Relaxed structures: ZnIn2Se4

In ZnIn2Se4, every In atom was replaced by Al, Ga or Tl. Each began in the structure of ZnIn2Se4, and the atoms and the lattice relaxed within its symmetry.

ZnIn2Se4 (I-42m), relaxed in r2SCAN (our DFT code):
{"group": "I-42m", "cell": {"a": 5.809, "c": 11.439}, "sites": [["In", "4d", 0, 0.5, 0.25], ["Se", "8i", 0.2411, 0.2411, 0.6098], ["Zn", "2a", 0, 0, 0]]}

ZnIn2Se4 (I-42m), relaxed in PBEsol (our DFT code):
{"group": "I-42m", "cell": {"a": 5.746, "c": 11.278}, "sites": [["In", "4d", 0, 0.5, 0.25], ["Se", "8i", 0.2357, 0.2357, 0.6063], ["Zn", "2a", 0, 0, 0]]}

ZnIn2Se4 (I-42m), relaxed in r2SCAN+rVV10 (our DFT code):
{"group": "I-42m", "cell": {"a": 5.763, "c": 11.341}, "sites": [["In", "4d", 0, 0.5, 0.25], ["Se", "8i", 0.238, 0.238, 0.6082], ["Zn", "2a", 0, 0, 0]]}

ZnIn2Se4 (I-42m), relaxed in LDA (CP2K):
{"group": "I-42m", "cell": {"a": 5.691, "c": 11.187}, "sites": [["In", "4d", 0, 0.5, 0.25], ["Se", "8i", 0.2338, 0.2338, 0.6051], ["Zn", "2a", 0, 0, 0]]}

ZnAl2Se4 (I-42m), relaxed in r2SCAN (our DFT code):
{"group": "I-42m", "cell": {"a": 5.453, "c": 11.307}, "sites": [["Al", "4d", 0, 0.5, 0.25], ["Se", "8i", 0.2369, 0.2369, 0.6224], ["Zn", "2a", 0, 0, 0]]}

ZnAl2Se4 (I-42m), relaxed in r2SCAN+rVV10 (our DFT code):
{"group": "I-42m", "cell": {"a": 5.427, "c": 11.217}, "sites": [["Al", "4d", 0, 0.5, 0.25], ["Se", "8i", 0.2348, 0.2348, 0.6212], ["Zn", "2a", 0, 0, 0]]}

ZnAl2Se4 (I-42m), relaxed in LDA (CP2K):
{"group": "I-42m", "cell": {"a": 5.37, "c": 11.047}, "sites": [["Al", "4d", 0, 0.5, 0.25], ["Se", "8i", 0.2304, 0.2304, 0.6184], ["Zn", "2a", 0, 0, 0]]}

ZnGa2Se4 (I-42m), relaxed in r2SCAN (our DFT code):
{"group": "I-42m", "cell": {"a": 5.463, "c": 11.277}, "sites": [["Ga", "4d", 0, 0.5, 0.25], ["Se", "8i", 0.2346, 0.2346, 0.6198], ["Zn", "2a", 0, 0, 0]]}

ZnGa2Se4 (I-42m), relaxed in PBEsol (our DFT code):
{"group": "I-42m", "cell": {"a": 5.426, "c": 11.112}, "sites": [["Ga", "4d", 0, 0.5, 0.25], ["Se", "8i", 0.2298, 0.2298, 0.6167], ["Zn", "2a", 0, 0, 0]]}

ZnGa2Se4 (I-42m), relaxed in r2SCAN+rVV10 (our DFT code):
{"group": "I-42m", "cell": {"a": 5.433, "c": 11.178}, "sites": [["Ga", "4d", 0, 0.5, 0.25], ["Se", "8i", 0.2324, 0.2324, 0.6186], ["Zn", "2a", 0, 0, 0]]}

ZnGa2Se4 (I-42m), relaxed in LDA (CP2K):
{"group": "I-42m", "cell": {"a": 5.386, "c": 10.998}, "sites": [["Ga", "4d", 0, 0.5, 0.25], ["Se", "8i", 0.2285, 0.2285, 0.6157], ["Zn", "2a", 0, 0, 0]]}

ZnTl2Se4 (I-42m), relaxed in PBEsol (our DFT code):
{"group": "I-42m", "cell": {"a": 5.862, "c": 11.238}, "sites": [["Se", "8i", 0.2363, 0.2363, 0.6002], ["Tl", "4d", 0, 0.5, 0.25], ["Zn", "2a", 0, 0, 0]]}

ZnTl2Se4 (I-42m), relaxed in r2SCAN+rVV10 (our DFT code):
{"group": "I-42m", "cell": {"a": 5.875, "c": 11.312}, "sites": [["Se", "8i", 0.2383, 0.2383, 0.6021], ["Tl", "4d", 0, 0.5, 0.25], ["Zn", "2a", 0, 0, 0]]}

ZnTl2Se4 (I-42m), relaxed in LDA (CP2K):
{"group": "I-42m", "cell": {"a": 5.804, "c": 11.151}, "sites": [["Se", "8i", 0.2342, 0.2342, 0.5988], ["Tl", "4d", 0, 0.5, 0.25], ["Zn", "2a", 0, 0, 0]]}

ZnGa2Se4 (I-42m), held on the lattice of ZnIn2Se4, relaxed in r2SCAN (our DFT code):
{"group": "I-42m", "cell": {"a": 5.809, "c": 11.438}, "sites": [["Ga", "4d", 0, 0.5, 0.25], ["Se", "8i", 0.2482, 0.2482, 0.625], ["Zn", "2a", 0, 0, 0]]}

ZnGa2Se4 (I-42m), held on the lattice of ZnIn2Se4, relaxed in PBEsol (our DFT code):
{"group": "I-42m", "cell": {"a": 5.746, "c": 11.278}, "sites": [["Ga", "4d", 0, 0.5, 0.25], ["Se", "8i", 0.2437, 0.2437, 0.6219], ["Zn", "2a", 0, 0, 0]]}

ZnGa2Se4 (I-42m), held on the lattice of ZnIn2Se4, relaxed in r2SCAN+rVV10 (our DFT code):
{"group": "I-42m", "cell": {"a": 5.763, "c": 11.341}, "sites": [["Ga", "4d", 0, 0.5, 0.25], ["Se", "8i", 0.2454, 0.2454, 0.6235], ["Zn", "2a", 0, 0, 0]]}

ZnGa2Se4 (I-42m), held on the lattice of ZnIn2Se4, relaxed in LDA (CP2K):
{"group": "I-42m", "cell": {"a": 5.691, "c": 11.187}, "sites": [["Ga", "4d", 0, 0.5, 0.25], ["Se", "8i", 0.2417, 0.2417, 0.6206], ["Zn", "2a", 0, 0, 0]]}
